Relaxed structures: MgCd3Zn2O6

In MgCd3Zn2O6, every Cd atom was replaced by Ge or Sn. Each began in the structure of MgCd3Zn2O6, and the atoms and the lattice relaxed within its symmetry.

MgSn3Zn2O6 (P3m1), held on the lattice of MgCd3Zn2O6, relaxed in PBE:
{"group": "P3m1", "cell": {"a": 3.444, "c": 16.939}, "sites": [["Mg", "1a", 0, 0, 0.6893], ["O", "1a", 0, 0, 0.2295], ["O", "1a", 0, 0, 0.571], ["O", "1a", 0, 0, 0.8227], ["O", "1c", "2/3", "1/3", 0.0449], ["O", "1c", "2/3", "1/3", 0.3589], ["O", "1c", "2/3", "1/3", 0.696], ["Sn", "1a", 0, 0, 0.9733], ["Sn", "1c", "2/3", "1/3", 0.1763], ["Sn", "1c", "2/3", "1/3", 0.5138], ["Zn", "1a", 0, 0, 0.3497], ["Zn", "1c", "2/3", "1/3", 0.8139]]}
